Eu2Mn12P7 (P-6)

The starting structure is that of Tm2Mn12P7 (P-6), with Tm replaced by Eu.

VASP relaxed the atoms and the lattice in PBE+U, with PBE PAW potentials (P, Mn_pv, Eu), a 520 eV cutoff, Gaussian smearing of 0.1 eV, U = 6 eV on Eu f and 3×3×7 k-points along the computed cell's own vectors. The spins are collinear and spin–orbit coupling is left out, so no moment has an orbital part. An atom's moment is the part within a sphere round it, so the atoms' moments needn't add up to the cell's. In a test, such moments on V to Ni lay typically 0.2 to 0.4 μB from measured ordered moments. In a test, a search of spin orders like the one below ended with antiparallel spins for three in four known antiferromagnets, and with parallel ones for seven in eight ferromagnets.

Computing times, on virtual CPUs of a shared Intel Xeon server
Method | k-points | Work | Runs | Total CPU time
PBE+U (VASP) | 3×3×7 | 1 cell of 21 atoms, relaxed | 5 | 33 h
A total includes any relaxation, mostly from another method's geometry, and further runs for band edges, spin states, other properties or references, whose cells and meshes can differ.

The PBE+U formation energy is against the pure elements, each relaxed by the same method, and has no fitted corrections. In a test on known compounds, such values lay typically 0.05 eV per atom from measured enthalpies, and over 0.18 in one case of ten. It doesn't show whether the crystal is stable against other compounds.

The crystal is hexagonal (P-6). Its 21-atom cell in POSCAR format:
Eu2Mn12P7
1.0
9.3867 0 0
-4.6933 8.1291 0
0 0 3.6261
P Mn Eu
7 12 2
Direct
0.5526 0.6261 0
0.3739 0.9265 0
0.0735 0.4474 0
0.9474 0.7379 0.5
0.2621 0.2095 0.5
0.7905 0.0526 0.5
0.6667 0.3333 0
0.2929 0.3814 0
0.6186 0.9114 0
0.0886 0.7071 0
0.7868 0.6075 0
0.3925 0.1793 0
0.8207 0.2132 0
0.7127 0.7692 0.5
0.2308 0.9435 0.5
0.0565 0.2873 0.5
0.5437 0.4369 0.5
0.5631 0.1068 0.5
0.8932 0.4563 0.5
0 0 0
0.3333 0.6667 0.5

Spin moments in μB, in the same order of atoms:
PBE+U: −0.06 −0.06 −0.06 −0.05 −0.05 −0.05 −0.04 1.79 1.79 1.79 −0.23 −0.23 −0.23 1.88 1.88 1.88 2.64 2.64 2.64 −6.62 −6.63

Property | Method and value
Net spin moment of the 21-atom cell | PBE+U gives 4.14 μB
Formation energy | PBE+U gives −0.568 eV/atom
Volume | PBE+U gives 13.18 Å³ per atom

In PBE+U the state given has antiparallel spins that don't cancel, and no gap or one of under 0.1 eV. Its spins started with sizes of 4 μB on Mn and 7 μB on Eu. The crystal was first relaxed from a start with the spin of Eu opposed to those of the 3d metals, and two other patterns of signs were then tried at that geometry. The first state is the one given. The nearest other had antiparallel spins that don't cancel, with a net moment of 31.32 μB for this cell, and lay 22 meV per atom of Eu or Mn above it. An order that wasn't tried may lie lower. The relaxation kept the symmetry of the atoms and their starting spins. Any distortions of under 0.02 Å were then averaged out.